TaSi4C3Ge2 (R3m)

This crystal was derived from SnSi4C3Ge2 (R3m; itself made from SiC by substitution) by replacing Sn by Ta.

rev-vdW-DF2: plane-wave DFT (VASP), gave the structure

Computing times, on virtual CPUs of a shared server
Method | k-points | One run
rev-vdW-DF2 (VASP) | 11×11×11 | 2.5 min on 6 CPUs
r2SCAN (VASP) | 11×11×11 | 17 min on 2 CPUs
One run is the wall time to compute the 10-atom cell from scratch, at fixed geometry with those k-points, plus any analysis of its bands, orbitals and charges, which differs between methods.

A machine-learned potential finds that this structure, once disturbed, distorts and gains at least 56 meV per atom. The density of states is a broadened average over interpolated bands, and can be 20% or more from the value at the Fermi level itself. The formation energy's elemental references include diamond-cubic C.

The crystal is trigonal (R3m). Its primitive cell in POSCAR format:
TaSi4C3Ge2
1.0
1.52 2.6327 0
-1.52 2.6327 0
0 -1.7551 17.4509
C Si Ge Ta
3 4 2 1
Direct
0.0007 0.0007 0.0022
0.6193 0.6193 0.8578
0.3825 0.3825 0.1474
0.9641 0.9641 0.8923
0.1526 0.1526 0.4578
0.7278 0.7278 0.1835
0.346 0.346 0.038
0.2022 0.2022 0.6067
0.7758 0.7758 0.3273
0.579 0.579 0.7369

Property | rev-vdW-DF2
Formation energy (eV/atom) | 0.098
Volume per atom (Å³) | 13.97
Density of states at E_F (states/eV per atom) | 0.38

It has no band gap in rev-vdW-DF2.

In rev-vdW-DF2 it is unstable against its elements.